Relaxed structures: CuBi

Sheets with different numbers of (001) layers were taken from layered CuBi, stacked as in the bulk. Each sheet stands free in vacuum, and its atoms and in-plane lattice relaxed.

CuBi (Pmma), relaxed in rVV10 (our DFT code):
{"group": "Pmma", "cell": {"a": 5.235, "b": 4.289, "c": 8.111}, "sites": [["Bi", "2e", 0.25, 0, 0.6819], ["Bi", "2f", 0.25, 0.5, 0.2591], ["Cu", "2a", 0, 0, 0], ["Cu", "2f", 0.25, 0.5, 0.9208]]}

CuBi (Pmma), relaxed in r2SCAN+D4+SOC (our DFT code):
{"group": "Pmma", "cell": {"a": 5.165, "b": 4.224, "c": 8.078}, "sites": [["Bi", "2e", 0.25, 0, 0.691], ["Bi", "2f", 0.25, 0.5, 0.2526], ["Cu", "2a", 0, 0, 0], ["Cu", "2f", 0.25, 0.5, 0.9231]]}

CuBi (Pmma), relaxed in LDA (CP2K):
{"group": "Pmma", "cell": {"a": 5.091, "b": 4.161, "c": 7.888}, "sites": [["Bi", "2e", 0.25, 0, 0.6819], ["Bi", "2f", 0.25, 0.5, 0.2578], ["Cu", "2a", 0, 0, 0], ["Cu", "2f", 0.25, 0.5, 0.921]]}

A sheet of CuBi (Pmma), 1 layer, relaxed in r2SCAN+D3(BJ) (our DFT code):
8
Lattice="5.1474 0 0 0 4.1954 0 0 0 18.1604" pbc="T T F"
Bi 1.287 0 6.602
Bi 3.861 2.098 7.057
Cu 1.287 2.098 8.442
Cu 0 0 9.08
Cu 2.574 0 9.08
Cu 3.861 2.098 9.718
Bi 1.287 2.098 11.104
Bi 3.861 0 11.558

A sheet of CuBi (Pmma), 1 layer, relaxed in rVV10 (our DFT code):
8
Lattice="5.2508 0 0 0 4.2637 0 0 0 18.1604" pbc="T T F"
Bi 1.313 0 6.534
Bi 3.938 2.132 6.988
Cu 1.313 2.132 8.439
Cu 0 0 9.08
Cu 2.625 0 9.08
Cu 3.938 2.132 9.721
Bi 1.313 2.132 11.172
Bi 3.938 0 11.627

A sheet of CuBi (Pmma), 1 layer, relaxed in r2SCAN+D4+SOC (our DFT code):
8
Lattice="5.2 0 0 0 4.1922 0 0 0 18.1604" pbc="T T F"
Bi 1.3 0 6.597
Bi 3.9 2.096 7.052
Cu 1.3 2.096 8.454
Cu 0 0 9.08
Cu 2.6 0 9.08
Cu 3.9 2.096 9.706
Bi 1.3 2.096 11.108
Bi 3.9 0 11.563

A sheet of CuBi (Pmma), 1 layer, relaxed in LDA (CP2K):
8
Lattice="5.1053 0 0 0 4.1524 0 0 0 18.1604" pbc="T T F"
Bi 1.276 0 6.609
Bi 3.829 2.076 7.065
Cu 1.276 2.076 8.451
Cu 0 0 9.08
Cu 2.553 0 9.08
Cu 3.829 2.076 9.71
Bi 1.276 2.076 11.095
Bi 3.829 0 11.551

A sheet of CuBi (Pmma), 2 layers, relaxed in r2SCAN+D3(BJ) (our DFT code):
16
Lattice="5.1244 0 0 0 4.2064 0 0 0 26.2689" pbc="T T F"
Bi 1.281 0 6.659
Bi 3.843 2.103 7.11
Cu 1.281 2.103 8.511
Cu 2.563 0 9.135
Cu 5.123 0 9.135
Cu 3.843 2.103 9.774
Bi 1.281 2.103 11.178
Bi 3.843 0 11.628
Bi 1.281 0 14.641
Bi 3.843 2.103 15.091
Cu 1.281 2.103 16.495
Cu 0.001 0 17.134
Cu 2.561 0 17.134
Cu 3.843 2.103 17.758
Bi 1.281 2.103 19.159
Bi 3.843 0 19.61

A sheet of CuBi (Pmma), 2 layers, relaxed in rVV10 (our DFT code):
16
Lattice="5.2341 0 0 0 4.2863 0 0 0 26.2689" pbc="T T F"
Bi 1.309 0 6.524
Bi 3.926 2.143 6.988
Cu 1.309 2.143 8.436
Cu 2.619 0 9.067
Cu 5.232 0 9.067
Cu 3.926 2.143 9.72
Bi 1.309 2.143 11.175
Bi 3.926 0 11.643
Bi 1.309 0 14.626
Bi 3.926 2.143 15.093
Cu 1.309 2.143 16.549
Cu 0.002 0 17.201
Cu 2.615 0 17.201
Cu 3.926 2.143 17.833
Bi 1.309 2.143 19.281
Bi 3.926 0 19.745

A sheet of CuBi (Pmma), 2 layers, relaxed in r2SCAN+D4+SOC (our DFT code):
16
Lattice="5.2052 0 0 0 4.1874 0 0 0 26.2689" pbc="T T F"
Bi 1.301 0 6.593
Bi 3.904 2.094 7.059
Cu 1.301 2.094 8.454
Cu 2.604 0 9.08
Cu 5.204 0 9.08
Cu 3.904 2.094 9.715
Bi 1.301 2.094 11.11
Bi 3.904 0 11.579
Bi 1.301 0 14.69
Bi 3.904 2.094 15.158
Cu 1.301 2.094 16.554
Cu 0.001 0 17.189
Cu 2.602 0 17.189
Cu 3.904 2.094 17.815
Bi 1.301 2.094 19.21
Bi 3.904 0 19.676

A sheet of CuBi (Pmma), 2 layers, relaxed in LDA (CP2K):
16
Lattice="5.0922 0 0 0 4.1638 0 0 0 26.2689" pbc="T T F"
Bi 1.273 0 6.707
Bi 3.819 2.082 7.168
Cu 1.273 2.082 8.561
Cu 2.549 0 9.175
Cu 5.089 0 9.175
Cu 3.819 2.082 9.813
Bi 1.273 2.082 11.215
Bi 3.819 0 11.68
Bi 1.273 0 14.589
Bi 3.819 2.082 15.054
Cu 1.273 2.082 16.456
Cu 0.003 0 17.094
Cu 2.543 0 17.094
Cu 3.819 2.082 17.708
Bi 1.273 2.082 19.101
Bi 3.819 0 19.562
